Relaxed structures: Hf6NO

The N and O atoms of Hf6NO were arranged in different patterns on the sites that they share. All patterns used one cell of 24 atoms with 6 of these sites, and the atoms and the lattice relaxed.

Hf6NO (P3), relaxed in PBEsol:
{"group": "P3", "cell": {"a": 5.516, "c": 15.35}, "sites": [["Hf", "3d", 0.0001, 0.6627, 0.7499], ["Hf", "3d", 0.0052, 0.3288, 0.9165], ["Hf", "3d", 0.0057, 0.6759, 0.4174], ["Hf", "3d", 0.3292, 0.0051, 0.5833], ["Hf", "3d", 0.3334, 0.3232, 0.0831], ["Hf", "3d", 0.3432, 0.0041, 0.2498], ["N", "1a", 0, 0, 0.5003], ["N", "1a", 0, 0, 0.9994], ["N", "1c", "2/3", "1/3", 0.1669], ["O", "1b", "1/3", "2/3", 0.3336], ["O", "1b", "1/3", "2/3", 0.8327], ["O", "1c", "2/3", "1/3", 0.667]]}

Hf6NO (P-3), relaxed in PBEsol:
{"group": "P-3", "cell": {"a": 5.519, "c": 15.337}, "sites": [["Hf", "6g", 0.004, 0.6701, 0.5828], ["Hf", "6g", 0.0047, 0.6615, 0.2506], ["Hf", "6g", 0.0103, 0.3329, 0.0838], ["N", "1a", 0, 0, 0], ["N", "2d", "1/3", "2/3", 0.1676], ["O", "1b", 0, 0, 0.5], ["O", "2d", "1/3", "2/3", 0.6657]]}
